Relaxed structures: Li2ClI

Films of Li2ClI with (11-20) faces were cut to different thicknesses. Each has the bulk's composition, and bare surfaces. Indices refer to the conventional cell of the ordered crystal (R-3m). On the cubic axes of the simpler crystal in which Cl and I aren't told apart, (11-20) is of the type {110}. The in-plane lattice was held at the bulk's, and all atoms relaxed.

The (11-20) surface of Li2ClI (R-3m), 4.0 Å film, relaxed in PBE (GPAW):
8
Lattice="6.845 -0.0015 0 -2.3204 6.5035 0 0 0 14.9935" pbc="T T F"
I 3.423 -0.001 6.051
Cl -1.16 3.252 6.783
Li 0.924 1.819 7.1
Li 3.601 4.683 7.1
Li 4.761 1.432 7.894
Li -0.236 5.07 7.894
Cl 0 0 8.211
I 2.262 3.251 8.943

The (11-20) surface of Li2ClI (R-3m), 6.0 Å film, relaxed in PBE (GPAW):
12
Lattice="6.845 -0.0015 0 -2.3204 6.5035 0 0 0 16.9869" pbc="T T F"
I 3.423 -0.001 6.274
Cl -1.16 3.252 6.741
Li 0.711 1.724 6.808
Li 3.814 4.778 6.808
Cl 0 0 8.493
Li 4.602 1.583 8.493
I 2.262 3.251 8.493
Li -0.077 4.919 8.493
Li 0.711 1.724 10.178
Cl -1.16 3.252 10.246
Li 3.814 4.778 10.178
I 3.423 -0.001 10.713

The (11-20) surface of Li2ClI (R-3m), 8.0 Å film, relaxed in PBE (GPAW):
16
Lattice="6.845 -0.0015 0 -2.3204 6.5035 0 0 0 18.9804" pbc="T T F"
I 3.423 -0.001 5.863
Cl -1.16 3.252 6.694
Li 0.828 1.764 6.793
Li 3.697 4.738 6.793
Li 4.668 1.409 7.871
Li -0.143 5.093 7.871
Cl 0 0 8.058
I 2.262 3.251 8.578
I 3.423 -0.001 10.403
Cl -1.16 3.252 10.923
Li 1.017 1.841 11.109
Li 3.508 4.661 11.109
Li 4.857 1.486 12.187
Li -0.332 5.016 12.187
Cl 0 0 12.286
I 2.262 3.251 13.118

The (11-20) surface of Li2ClI (R-3m), 10.0 Å film, relaxed in PBE (GPAW):
20
Lattice="6.845 -0.0015 0 -2.3204 6.5035 0 0 0 20.9739" pbc="T T F"
I 3.423 -0.001 6.124
Cl -1.16 3.252 6.769
Li 0.764 1.688 6.854
Li 3.761 4.814 6.854
Li 4.601 1.565 8.219
Li -0.077 4.937 8.219
Cl 0 0 8.425
I 2.262 3.251 8.477
I 3.423 -0.001 10.487
Li 0.749 1.7 10.487
Cl -1.16 3.252 10.487
Li 3.776 4.802 10.487
Cl 0 0 12.549
I 2.262 3.251 12.497
Li 4.601 1.565 12.755
Li -0.077 4.937 12.755
Li 0.764 1.688 14.12
Li 3.761 4.814 14.12
Cl -1.16 3.252 14.205
I 3.423 -0.001 14.85
